Relaxed structures: CsRb2Ag3As2

One point defect at a time was put into CsRb2Ag3As2: As vacancy; Rb vacancy; Rb-on-Cs antisite. The perfect cell has 32 atoms. Its lattice was held, and the atoms relaxed.

CsRb2Ag3As2 (R-3m), relaxed in r2SCAN:
{"group": "R-3m", "cell": {"a": 6.235, "c": 21.999}, "sites": [["Ag", "9d", 0, 0.5, 0.5], ["As", "6c", 0, 0, 0.2487], ["Cs", "3a", 0, 0, 0], ["Rb", "6c", 0, 0, 0.4092]]}

A neutral As vacancy in CsRb2Ag3As2 (R-3m), 32-atom cell, spin-polarized, relaxed in r2SCAN:
{"group": "R3m", "cell": {"a": 12.469, "c": 21.999}, "sites": [["Ag", "9b", 0.0827, 0.1654, 0.1659], ["Ag", "9b", 0.1472, 0.0736, 0.8429], ["Ag", "18c", 0.0007, 0.2513, 0.498], ["As", "3a", 0, 0, 0.2491], ["As", "9b", 0.0022, 0.5011, 0.75], ["As", "9b", 0.0045, 0.5023, 0.2475], ["Cs", "3a", 0, 0, 0.0049], ["Cs", "9b", 0.013, 0.5065, 0.9951], ["Rb", "3a", 0, 0, 0.4107], ["Rb", "3a", 0, 0, 0.5879], ["Rb", "9b", 0.0025, 0.5012, 0.5908], ["Rb", "9b", 0.0066, 0.5033, 0.4108]]}

A neutral As vacancy in CsRb2Ag3As2 (R-3m), 32-atom cell, spin-polarized, relaxed in PBEsol:
{"group": "R3m", "cell": {"a": 12.292, "c": 21.703}, "sites": [["Ag", "9b", 0.0826, 0.1651, 0.1658], ["Ag", "9b", 0.1486, 0.0743, 0.8424], ["Ag", "18c", 0.0004, 0.2512, 0.4981], ["As", "3a", 0, 0, 0.25], ["As", "9b", 0.0024, 0.5012, 0.7492], ["As", "9b", 0.0043, 0.5021, 0.2483], ["Cs", "3a", 0, 0, 0.0046], ["Cs", "9b", 0.014, 0.507, 0.995], ["Rb", "3a", 0, 0, 0.4114], ["Rb", "3a", 0, 0, 0.5888], ["Rb", "9b", 0.0021, 0.5011, 0.5904], ["Rb", "9b", 0.0077, 0.5039, 0.411]]}

A neutral Rb vacancy in CsRb2Ag3As2 (R-3m), 32-atom cell, relaxed in r2SCAN:
{"group": "R3m", "cell": {"a": 12.469, "c": 21.999}, "sites": [["Ag", "9b", 0.084, 0.168, 0.6684], ["Ag", "9b", 0.168, 0.084, 0.3327], ["Ag", "18c", 0.003, 0.2551, 0.9997], ["As", "3a", 0, 0, 0.2526], ["As", "3a", 0, 0, 0.7492], ["As", "9b", 0.0002, 0.5001, 0.2528], ["As", "9b", 0.1682, 0.3364, 0.0824], ["Cs", "3a", 0, 0, 0.4992], ["Cs", "9b", 0.1847, 0.3695, 0.8244], ["Rb", "3a", 0, 0, 0.9143], ["Rb", "9b", 0.1672, 0.3345, 0.2437], ["Rb", "9b", 0.169, 0.338, 0.4275]]}

A neutral Rb vacancy in CsRb2Ag3As2 (R-3m), 32-atom cell, relaxed in PBEsol:
{"group": "R3m", "cell": {"a": 12.292, "c": 21.703}, "sites": [["Ag", "9b", 0.084, 0.1679, 0.1684], ["Ag", "9b", 0.167, 0.0835, 0.8332], ["Ag", "18c", 0.0026, 0.2542, 0.4998], ["As", "3a", 0, 0, 0.2501], ["As", "3a", 0, 0, 0.7513], ["As", "9b", 0.0004, 0.5002, 0.7519], ["As", "9b", 0.1679, 0.3358, 0.5832], ["Cs", "3a", 0, 0, 0.9993], ["Cs", "9b", 0.1854, 0.3708, 0.3242], ["Rb", "3a", 0, 0, 0.4139], ["Rb", "9b", 0.1672, 0.3345, 0.7441], ["Rb", "9b", 0.1689, 0.3378, 0.9272]]}

A neutral Rb-on-Cs antisite in CsRb2Ag3As2 (R-3m), 32-atom cell, relaxed in r2SCAN:
{"group": "R-3m", "cell": {"a": 12.469, "c": 21.999}, "sites": [["Ag", "18g", 0, 0.251, 0.5], ["Ag", "18h", 0.0829, 0.1658, 0.1662], ["As", "6c", 0, 0, 0.2487], ["As", "18h", 0.0004, 0.5002, 0.7512], ["Cs", "9e", 0, 0.5, 0], ["Rb", "3a", 0, 0, 0], ["Rb", "6c", 0, 0, 0.4093], ["Rb", "18h", 0.0002, 0.5001, 0.591]]}

A neutral Rb-on-Cs antisite in CsRb2Ag3As2 (R-3m), 32-atom cell, relaxed in PBEsol:
{"group": "R-3m", "cell": {"a": 12.292, "c": 21.703}, "sites": [["Ag", "18g", 0, 0.2508, 0.5], ["Ag", "18h", 0.083, 0.1661, 0.1661], ["As", "6c", 0, 0, 0.2494], ["As", "18h", 0.0001, 0.5, 0.7504], ["Cs", "9e", 0, 0.5, 0], ["Rb", "3a", 0, 0, 0], ["Rb", "6c", 0, 0, 0.4095], ["Rb", "18h", 0.0001, 0.5, 0.5907]]}
